Relaxed structures: TiAl3C3

In TiAl3C3, one C atom in 18 (3-fold site) was replaced by N, P or As. All runs used one cell of 42 atoms, in which the atoms and the lattice relaxed.

N substituting for C (3-fold site) in TiAl3C3 (P63/mmc), 1 in 18, relaxed in PBE (VASP):
{"group": "P31m", "cell": {"a": 5.732, "c": 16.334}, "sites": [["Al", "1a", 0, 0, 0.1255], ["Al", "1a", 0, 0, 0.376], ["Al", "1a", 0, 0, 0.7672], ["Al", "2b", "1/3", "2/3", 0.125], ["Al", "2b", "1/3", "2/3", 0.3724], ["Al", "2b", "1/3", "2/3", 0.7425], ["Al", "3c", 0, 0.3191, 0.6263], ["Al", "3c", 0, 0.3325, 0.2473], ["Al", "3c", 0, 0.3448, 0.8741], ["C", "1a", 0, 0, 0.2506], ["C", "1a", 0, 0, 0.9095], ["C", "2b", "1/3", "2/3", 0.2494], ["C", "2b", "1/3", "2/3", 0.5868], ["C", "2b", "1/3", "2/3", 0.9194], ["C", "3c", 0, 0.3318, 0.7498], ["C", "3c", 0, 0.3327, 0.0839], ["C", "3c", 0, 0.3345, 0.4177], ["N", "1a", 0, 0, 0.588], ["Ti", "3c", 0, 0.6374, 0.4986], ["Ti", "3c", 0, 0.667, 0.9998]]}

P substituting for C (3-fold site) in TiAl3C3 (P63/mmc), 1 in 18, relaxed in PBE (VASP):
{"group": "P31m", "cell": {"a": 5.782, "c": 16.473}, "sites": [["Al", "1a", 0, 0, 0.1246], ["Al", "1a", 0, 0, 0.3725], ["Al", "1a", 0, 0, 0.7408], ["Al", "2b", "1/3", "2/3", 0.1242], ["Al", "2b", "1/3", "2/3", 0.3686], ["Al", "2b", "1/3", "2/3", 0.7718], ["Al", "3c", 0, 0.3212, 0.8785], ["Al", "3c", 0, 0.3326, 0.246], ["Al", "3c", 0, 0.3856, 0.6327], ["C", "1a", 0, 0, 0.248], ["C", "1a", 0, 0, 0.9229], ["C", "2b", "1/3", "2/3", 0.2468], ["C", "2b", "1/3", "2/3", 0.5774], ["C", "2b", "1/3", "2/3", 0.9122], ["C", "3c", 0, 0.3334, 0.0834], ["C", "3c", 0, 0.3355, 0.4119], ["C", "3c", 0, 0.3362, 0.7537], ["P", "1a", 0, 0, 0.5867], ["Ti", "3c", 0, 0.6398, 0.4934], ["Ti", "3c", 0, 0.667, 0.0012]]}

As substituting for C (3-fold site) in TiAl3C3 (P63/mmc), 1 in 18, relaxed in PBE (VASP):
{"group": "P31m", "cell": {"a": 5.795, "c": 16.529}, "sites": [["Al", "1a", 0, 0, 0.1242], ["Al", "1a", 0, 0, 0.3716], ["Al", "1a", 0, 0, 0.7431], ["Al", "2b", "1/3", "2/3", 0.1238], ["Al", "2b", "1/3", "2/3", 0.367], ["Al", "2b", "1/3", "2/3", 0.7741], ["Al", "3c", 0, 0.3215, 0.8797], ["Al", "3c", 0, 0.3324, 0.2447], ["Al", "3c", 0, 0.395, 0.6344], ["As", "1a", 0, 0, 0.5859], ["C", "1a", 0, 0, 0.2472], ["C", "1a", 0, 0, 0.9231], ["C", "2b", "1/3", "2/3", 0.246], ["C", "2b", "1/3", "2/3", 0.5769], ["C", "2b", "1/3", "2/3", 0.913], ["C", "3c", 0, 0.3334, 0.0836], ["C", "3c", 0, 0.3351, 0.4105], ["C", "3c", 0, 0.3373, 0.7551], ["Ti", "3c", 0, 0.6313, 0.4915], ["Ti", "3c", 0, 0.6667, 0.0016]]}
